Ag2CdHfSe2Te2 (Fmm2)

This crystal was built from Ag2CdSnSe2Te2 (Fmm2) by replacing Sn by Hf.

r2SCAN: meta-GGA DFT (our DFT code), gave the structure
HSE06: hybrid DFT (our DFT code), relaxed for itself
PBEsol: plane-wave DFT (our DFT code), relaxed for itself
PET-OMAD-S: machine-learned potential, relaxed for itself

Computing times, on virtual CPUs of a shared AMD EPYC server
Method | k-points | One run
r2SCAN (our DFT code) | 6×6×6 | 3.4 min on 1 CPU
PBEsol (our DFT code) | 6×6×6 | 2.3 min on 1 CPU
r2SCAN+rVV10 (our DFT code) | 6×6×6 | 2.8 min on 2 CPUs
PBE0 (VASP) | 3×3×3 | not given
HSE06 (our DFT code) | 6×6×6 | 2.4 min on 12 CPUs
PET-OMAD-S | n/a | under 1 s on 1 CPU
One run is the wall time to compute the 8-atom cell from scratch, at fixed geometry with those k-points, plus any analysis of its bands, orbitals and charges, which differs between methods. Semilocal runs correct the energies, forces and stresses of PBE0 (VASP) for a coarse k-mesh, and a single run's time leaves them out.

Spin-orbit coupling is left out of the properties listed below, though the crystal holds Te.

The crystal is orthorhombic, Fmm2 (No. 42), with a = 8.769 Å, b = 8.966 Å, c = 12.482 Å. Its sites are Se 8d (0.258, 0, 0.1159); Ag 8b (1/4, 1/4, 0.0013); Cd 4a (0, 0, 0.2359); Hf 4a (0, 0, 0.7256); Te 8c (0, 0.261, 0.3623). Hf has 2 Se at 2.53 and 2 Te at 2.74 Å; Cd has 2 Se at 2.71 and 2 Te at 2.82 Å; Ag has 2 Se at 2.66 and 2 Te at 2.80 Å.

Property | r2SCAN | HSE06 | PBEsol | PET-OMAD-S
Band gap (eV) | 0.95 | 1.43 | 0.60 | n/a
Formation energy (eV/atom) | −0.574 | −0.609 | −0.390 | −0.389
Volume per atom (Å³) | 30.67 | 31.04 | 29.47 | 29.58
Bulk modulus (GPa) | n/a | n/a | n/a | 48
Harmonic-mean hole mass (m_e) | 0.66 | 0.63 | 0.57 | n/a
Highest TO phonon at Γ (cm⁻¹) | 224 | n/a | 226 | 227

In r2SCAN the gap is indirect; the conduction edge is mainly Hf d and Cd s. PBE0 typically makes a semiconductor's gap 0.5 eV too wide. The hybrid PBE0 in the program VASP disagrees on the band gap, giving 2.10 eV.

At 0 K, r2SCAN finds no imaginary vibration at the zone centre.